Relaxed structures: NbWS4

Sheets with different numbers of (100) layers were taken from layered NbWS4, stacked as in the bulk. Indices refer to the conventional cell of the ordered crystal (Cm). On the hexagonal axes of the simpler crystal in which Nb and W aren't told apart, (100) is of the type {0001}. Each sheet stands free in vacuum, and its atoms and in-plane lattice relaxed.

NbWS4 (Cm), relaxed in LDA (SIESTA):
{"group": "Cm", "cell": {"a": 11.768, "b": 3.212, "c": 5.578, "beta": 99.09}, "sites": [["Nb", "2a", 0.4992, 0.5, 0.9956], ["S", "2a", 0.1311, 0, 0.3821], ["S", "2a", 0.1339, 0.5, 0.873], ["S", "2a", 0.3638, 0, 0.7831], ["S", "2a", 0.3667, 0.5, 0.2939], ["W", "2a", 0.4991, 0, 0.5036]]}

A sheet of NbWS4 (Cm), 1 layer, relaxed in PBE+D3(BJ) (GPAW):
6
Lattice="5.6251 0 0 0 3.2411 0 0 0 16.1476" pbc="T T F"
S 3.722 0 6.529
S 0.963 1.621 6.493
Nb 0.03 0 8.073
W 2.787 1.621 8.073
S 3.722 0 9.616
S 0.963 1.621 9.652

A sheet of NbWS4 (Cm), 1 layer, relaxed in LDA (SIESTA):
6
Lattice="5.5818 0 0 0 3.2163 0 0 0 16.1476" pbc="T T F"
S 3.692 0 6.537
S 0.958 1.608 6.503
Nb 0.027 0 8.073
W 2.767 1.608 8.073
S 3.692 0 9.608
S 0.958 1.608 9.642

A sheet of NbWS4 (Cm), 2 layers, relaxed in PBE+D3(BJ) (GPAW):
12
Lattice="5.6158 0 0 0 3.2349 0 0 0 22.0315" pbc="T T F"
S 3.719 0 6.513
S 0.968 1.617 6.476
Nb 0.032 0 8.058
W 2.787 1.617 8.063
S 3.724 0 9.6
S 0.965 1.617 9.634
S 0.017 0 12.395
S 2.777 1.617 12.429
W 1.839 0 13.964
Nb 4.702 1.617 13.97
S 2.773 1.617 15.515
S 0.022 0 15.556

A sheet of NbWS4 (Cm), 2 layers, relaxed in LDA (SIESTA):
12
Lattice="5.5778 0 0 0 3.2128 0 0 0 22.0315" pbc="T T F"
S 0.964 1.606 6.532
S 3.69 0 6.57
Nb 0.03 0 8.102
W 2.769 1.606 8.113
S 3.697 0 9.642
S 0.959 1.606 9.674
S 0.019 0 12.356
S 2.758 1.606 12.386
W 1.828 0 13.915
Nb 4.669 1.606 13.926
S 0.026 0 15.5
S 2.751 1.606 15.459
